Crystal record: ScSbSTe2 (Cm)

ScSbSTe2 was built from BiSbSTe2 (Cm; itself made from Sb2Te3 by substitution) by replacing Bi by Sc.

Structure relaxed by PBEsol in the program VASP. Relaxed separately: the machine-learned potential PET-OMAD-S.

Computing times, on virtual CPUs of a shared server
Method | k-points | One run
PBEsol (VASP) | 6×3×6 | 4 min on 2 CPUs
PET-OMAD-S | n/a | under 1 s on 1 CPU
One run is the wall time to compute the 10-atom cell from scratch, at fixed geometry with those k-points, plus any analysis of its bands, orbitals and charges, which differs between methods.

Spin-orbit coupling is left out of the properties listed below, though the crystal holds Te. The formation energy's elemental references include the S8 molecule.

Band gap (eV): PBEsol gives 0.02
Formation energy (eV/atom): PBEsol gives −0.761, PET-OMAD-S gives −0.770
Volume per atom (Å³): PBEsol gives 27.57, PET-OMAD-S gives 27.68
Bulk modulus (GPa): PET-OMAD-S gives 23

At 0 K, PET-OMAD-S finds no imaginary vibration in a supercell of 80 atoms.

The crystal is monoclinic (Cm). Its primitive cell in POSCAR format:
ScSbSTe2
1.0
0.0002 3.974 0
0.8677 0 -6.9771
-9.9526 -1.9866 0.0816
S Sb Te Sc
2 2 4 2
Direct
0.838 0.5826 0.6761
0.4969 0.5002 0.9938
0.3969 0.7904 0.7937
0.6054 0.2042 0.211
0.6666 0.8612 0.3332
0.9968 0.0018 0.9935
0.3269 0.1259 0.6537
0.1842 0.4328 0.3686
0.0741 0.6754 0.1481
0.9142 0.3255 0.8284